Li2BiAsCl12 (P-1)

Li2BiAsCl12 was derived from Li2BiAsF12 (P-1; itself made from NaAsF6 by substitution) by replacing F by Cl.

Method
The geometry is from PBE (our DFT code, 420 eV cutoff) under symmetry constraints. Single-point runs followed with the hybrid HSE06@PBE (GPAW) and r2SCAN+SOC (our DFT code).

Computing times, on virtual CPUs of a shared Intel Xeon (Granite Rapids) server
Method | k-points | One run
PBE (our DFT code) | 4×4×2 | 2.9 min on 1 CPU
r2SCAN+SOC (our DFT code) | 4×4×2 | 11 min on 2 CPUs
HSE06@PBE (GPAW) | 3×3×1 | not given
One run is the wall time to compute the 16-atom cell from scratch, at fixed geometry with those k-points, plus any analysis of its bands, orbitals and charges, which differs between methods.

Structure
data_Li2BiAsCl12
_symmetry_space_group_name_H-M 'P-1'
_symmetry_Int_Tables_number 2
_cell_length_a 6.478
_cell_length_b 6.833
_cell_length_c 11.249
_cell_angle_alpha 73.25
_cell_angle_beta 89.58
_cell_angle_gamma 62.16
loop_
_atom_site_label
_atom_site_fract_x
_atom_site_fract_y
_atom_site_fract_z
Li1 0.2513 0.4909 0.755
Cl1 0.5424 0.2587 0.2979
Cl2 0.0335 0.2278 0.105
Cl3 0.0536 0.2566 0.448
Cl4 0.0333 0.2325 0.8156
Cl5 0.5217 0.2531 0.6217
Cl6 0.4038 0.7677 0.0376
As1 0 0 0
Bi1 0.5 0 0.5

Properties
Property | Method and value
Band gap (eV) | PBE gives 0.45, HSE06@PBE gives 1.41, r2SCAN+SOC gives 0.63
Formation energy (eV/atom) | PBE gives −0.784
Volume per atom (Å³) | PBE gives 26.05
Harmonic-mean electron mass (m_e) | PBE gives 1.271, r2SCAN+SOC gives 1.526

In PBE the gap is indirect; the valence edge is mainly Cl p; the conduction edge is mainly Cl p. Local-orbital RPBE in the program SIESTA has no result, as it relaxes the crystal to another structure. Local-orbital PBE+D3 in the program CP2K has no result, as its relaxation didn't settle in 14 steps.

Stability
At 0 K, PBE finds it unstable, with imaginary vibration at the zone centre (down to 43i cm⁻¹).